Relaxed structures: BaGaH5

In BaGaH5, every Ba atom was replaced by Ca or Sr. Each began in the structure of BaGaH5, and the atoms and the lattice relaxed within its symmetry.

BaGaH5 (F-43m), relaxed in HSE06 (VASP):
{"group": "F-43m", "cell": {"a": 6.984}, "sites": [["Ba", "4a", 0, 0, 0], ["Ga", "4b", 0, 0, 0.5], ["H", "4c", 0.25, 0.25, 0.25], ["H", "16e", 0.1318, 0.1318, 0.6318]]}

BaGaH5 (F-43m), relaxed in PBEsol (Quantum ESPRESSO):
{"group": "F-43m", "cell": {"a": 6.843}, "sites": [["Ba", "4a", 0, 0, 0], ["Ga", "4b", 0, 0, 0.5], ["H", "4c", 0.25, 0.25, 0.25], ["H", "16e", 0.1353, 0.1353, 0.6353]]}

BaGaH5 (F-43m), relaxed in r2SCAN (VASP):
{"group": "F-43m", "cell": {"a": 6.989}, "sites": [["Ba", "4a", 0, 0, 0], ["Ga", "4b", 0, 0, 0.5], ["H", "4c", 0.25, 0.25, 0.25], ["H", "16e", 0.1311, 0.1311, 0.6311]]}

BaGaH5 (F-43m), relaxed in LDA (ABINIT):
{"group": "F-43m", "cell": {"a": 6.764}, "sites": [["Ba", "4a", 0, 0, 0], ["Ga", "4b", 0, 0, 0.5], ["H", "4c", 0.25, 0.25, 0.25], ["H", "16e", 0.1361, 0.1361, 0.6361]]}

BaGaH5 (F-43m), relaxed in PBEsol+D3 (SIESTA):
{"group": "F-43m", "cell": {"a": 6.787}, "sites": [["Ba", "4a", 0, 0, 0], ["Ga", "4b", 0, 0, 0.5], ["H", "4c", 0.25, 0.25, 0.25], ["H", "16e", 0.1371, 0.1371, 0.6371]]}

CaGaH5 (F-43m), unstable to distortion according to a learned potential, relaxed in PBEsol (Quantum ESPRESSO):
{"group": "F-43m", "cell": {"a": 6.369}, "sites": [["Ca", "4a", 0, 0, 0], ["Ga", "4b", 0, 0, 0.5], ["H", "4c", 0.25, 0.25, 0.25], ["H", "16e", 0.1444, 0.1444, 0.6444]]}

CaGaH5 (F-43m), unstable to distortion according to a learned potential, relaxed in r2SCAN (VASP):
{"group": "F-43m", "cell": {"a": 6.494}, "sites": [["Ca", "4a", 0, 0, 0], ["Ga", "4b", 0, 0, 0.5], ["H", "4c", 0.25, 0.25, 0.25], ["H", "16e", 0.14, 0.14, 0.64]]}

CaGaH5 (F-43m), unstable to distortion according to a learned potential, relaxed in LDA (ABINIT):
{"group": "F-43m", "cell": {"a": 6.277}, "sites": [["Ca", "4a", 0, 0, 0], ["Ga", "4b", 0, 0, 0.5], ["H", "4c", 0.25, 0.25, 0.25], ["H", "16e", 0.1455, 0.1455, 0.6455]]}

CaGaH5 (F-43m), unstable to distortion according to a learned potential, relaxed in PBEsol+D3 (SIESTA):
{"group": "F-43m", "cell": {"a": 6.337}, "sites": [["Ca", "4a", 0, 0, 0], ["Ga", "4b", 0, 0, 0.5], ["H", "4c", 0.25, 0.25, 0.25], ["H", "16e", 0.1457, 0.1457, 0.6457]]}

SrGaH5 (F-43m), unstable to distortion according to a learned potential, relaxed in HSE06 (VASP):
{"group": "F-43m", "cell": {"a": 6.722}, "sites": [["Ga", "4b", 0, 0, 0.5], ["H", "4c", 0.25, 0.25, 0.25], ["H", "16e", 0.1364, 0.1364, 0.6364], ["Sr", "4a", 0, 0, 0]]}

SrGaH5 (F-43m), unstable to distortion according to a learned potential, relaxed in PBEsol (Quantum ESPRESSO):
{"group": "F-43m", "cell": {"a": 6.581}, "sites": [["Ga", "4b", 0, 0, 0.5], ["H", "4c", 0.25, 0.25, 0.25], ["H", "16e", 0.1402, 0.1402, 0.6402], ["Sr", "4a", 0, 0, 0]]}

SrGaH5 (F-43m), unstable to distortion according to a learned potential, relaxed in r2SCAN (VASP):
{"group": "F-43m", "cell": {"a": 6.722}, "sites": [["Ga", "4b", 0, 0, 0.5], ["H", "4c", 0.25, 0.25, 0.25], ["H", "16e", 0.1357, 0.1357, 0.6357], ["Sr", "4a", 0, 0, 0]]}

SrGaH5 (F-43m), unstable to distortion according to a learned potential, relaxed in LDA (ABINIT):
{"group": "F-43m", "cell": {"a": 6.489}, "sites": [["Ga", "4b", 0, 0, 0.5], ["H", "4c", 0.25, 0.25, 0.25], ["H", "16e", 0.1413, 0.1413, 0.6413], ["Sr", "4a", 0, 0, 0]]}

SrGaH5 (F-43m), unstable to distortion according to a learned potential, relaxed in PBEsol+D3 (SIESTA):
{"group": "F-43m", "cell": {"a": 6.543}, "sites": [["Ga", "4b", 0, 0, 0.5], ["H", "4c", 0.25, 0.25, 0.25], ["H", "16e", 0.1416, 0.1416, 0.6416], ["Sr", "4a", 0, 0, 0]]}

SrGaH5 (F-43m), held on the lattice of BaGaH5, relaxed in HSE06 (VASP):
{"group": "F-43m", "cell": {"a": 6.981}, "sites": [["Ga", "4b", 0, 0, 0.5], ["H", "4c", 0.25, 0.25, 0.25], ["H", "16e", 0.132, 0.132, 0.632], ["Sr", "4a", 0, 0, 0]]}

SrGaH5 (F-43m), held on the lattice of BaGaH5, relaxed in PBEsol (Quantum ESPRESSO):
{"group": "F-43m", "cell": {"a": 6.844}, "sites": [["Ga", "4b", 0, 0, 0.5], ["H", "4c", 0.25, 0.25, 0.25], ["H", "16e", 0.1356, 0.1356, 0.6356], ["Sr", "4a", 0, 0, 0]]}

SrGaH5 (F-43m), held on the lattice of BaGaH5, relaxed in r2SCAN (VASP):
{"group": "F-43m", "cell": {"a": 6.989}, "sites": [["Ga", "4b", 0, 0, 0.5], ["H", "4c", 0.25, 0.25, 0.25], ["H", "16e", 0.1313, 0.1313, 0.6313], ["Sr", "4a", 0, 0, 0]]}

SrGaH5 (F-43m), held on the lattice of BaGaH5, relaxed in LDA (ABINIT):
{"group": "F-43m", "cell": {"a": 6.763}, "sites": [["Ga", "4b", 0, 0, 0.5], ["H", "4c", 0.25, 0.25, 0.25], ["H", "16e", 0.1364, 0.1364, 0.6364], ["Sr", "4a", 0, 0, 0]]}

SrGaH5 (F-43m), held on the lattice of BaGaH5, relaxed in PBEsol+D3 (SIESTA):
{"group": "F-43m", "cell": {"a": 6.787}, "sites": [["Ga", "4b", 0, 0, 0.5], ["H", "4c", 0.25, 0.25, 0.25], ["H", "16e", 0.1375, 0.1375, 0.6375], ["Sr", "4a", 0, 0, 0]]}
